Relaxed structures: Cd6S3Se2Te

One point defect at a time was put into Cd6S3Se2Te: S vacancy (site 1 of 3); Cd vacancy (site 5 of 6). The perfect cell has 36 atoms. Its lattice was held, and the atoms relaxed.

Cd6S3Se2Te (Cm), relaxed in LDA (Quantum ESPRESSO):
{"group": "Cm", "cell": {"a": 15.593, "b": 4.214, "c": 10.028, "beta": 105.62}, "sites": [["Cd", "2a", 0.0534, 0.5, 0.1291], ["Cd", "2a", 0.1186, 0.5, 0.7102], ["Cd", "2a", 0.2208, 0, 0.4443], ["Cd", "2a", 0.2812, 0, 0.0537], ["Cd", "2a", 0.3744, 0.5, 0.7764], ["Cd", "2a", 0.449, 0.5, 0.3886], ["S", "2a", 0.0996, 0, 0.5654], ["S", "2a", 0.2599, 0.5, 0.9075], ["S", "2a", 0.4284, 0, 0.2419], ["Se", "2a", 0.1541, 0, 0.1804], ["Se", "2a", 0.3193, 0.5, 0.5093], ["Te", "2a", 0.4874, 0, 0.8471]]}

A neutral S vacancy (site 1 of 3) in Cd6S3Se2Te (Cm), 36-atom cell, relaxed in LDA (Quantum ESPRESSO):
35
Lattice="2.6649 0 -9.6677 -7.7966 6.3213 0.0287 7.7966 6.3213 -0.0287" pbc="T T T"
Cd -0.943 6.329 -9.059
Cd 6.853 8.421 -9.088
Cd 3.099 2.039 -8.435
Cd 3.1 6.389 -8.435
Se 4.486 4.214 -7.942
Se 4.492 8.511 -7.879
Se -3.304 6.239 -7.85
Cd 2.692 10.536 -7.799
S 0.881 1.972 -7.278
S 0.881 6.456 -7.278
Cd 8.874 5.93 -6.089
Cd 1.077 8.82 -6.06
Cd 0.869 4.214 -5.976
Cd 5.004 4.214 -5.385
Cd 5.043 8.37 -5.358
Cd -2.754 6.379 -5.329
Se 6.494 6.254 -4.843
Se -1.303 8.496 -4.814
Se -1.445 4.214 -4.743
S 2.759 4.214 -4.266
S 2.8 8.514 -4.173
S -4.997 6.236 -4.145
Cd 2.575 2.065 -2.91
Cd 2.575 6.363 -2.91
Cd 2.549 10.536 -2.623
Cd -1.374 4.214 -2.153
Cd 6.528 6.198 -2.236
Cd -1.268 8.552 -2.207
Te 0.199 2.087 -1.508
Te 0.199 6.342 -1.508
Te 0.205 10.536 -1.06
S 4.307 6.386 -1.021
S -3.49 8.364 -0.992
S -3.463 4.214 -0.798
Cd 3.673 4.214 -0.051

A neutral Cd vacancy (site 5 of 6) in Cd6S3Se2Te (Cm), 36-atom cell, relaxed in LDA (Quantum ESPRESSO):
35
Lattice="2.6649 0 -9.6677 -7.7966 6.3213 0.0287 7.7966 6.3213 -0.0287" pbc="T T T"
Cd -0.874 6.378 -9.183
Cd 6.923 8.372 -9.212
Cd 3.187 2.215 -8.331
Cd 3.187 6.213 -8.331
Cd 3.083 10.536 -8.332
Se 4.783 4.214 -8.072
Se 4.572 8.416 -7.959
Se -3.224 6.334 -7.931
S 0.893 2.105 -7.322
S 0.893 6.323 -7.322
S 0.86 10.536 -7.335
Cd 8.654 6.264 -5.984
Cd 0.857 8.486 -5.955
Cd 0.826 4.214 -5.913
Cd 4.863 4.214 -5.505
Cd -2.873 6.348 -5.37
Cd 4.924 8.401 -5.399
Se -1.526 4.214 -4.719
Se 6.293 6.29 -4.748
Se -1.503 8.46 -4.72
S 2.702 4.214 -4.206
S -5.086 6.328 -4.185
S 2.711 8.422 -4.214
Cd 2.696 2.098 -2.789
Cd 2.696 6.33 -2.789
Cd 2.662 10.536 -2.833
Cd -1.358 4.214 -2.137
Cd 6.303 6.304 -2.149
Cd -1.494 8.446 -2.12
Te 0.227 2.065 -1.453
Te 0.227 6.364 -1.453
Te 0.226 10.536 -1.466
S -3.488 4.214 -0.878
S 4.256 6.275 -0.872
S -3.541 8.475 -0.844
